Relaxed structures: Si3N4

A uniaxial stress strained Si3N4 along [001]. Positive strain is tensile. The atoms and the rest of the lattice relaxed, so that the only stress is the imposed one.

Si3N4 (I-43d), -3% uniaxial strain along [001], relaxed in PBE (ABINIT):
{"group": "I-42d", "cell": {"a": 6.555, "c": 6.295}, "sites": [["N", "16e", 0.0325, 0.7195, 0.4044], ["Si", "4a", 0, 0, 0], ["Si", "8d", 0.1269, 0.25, 0.625]]}
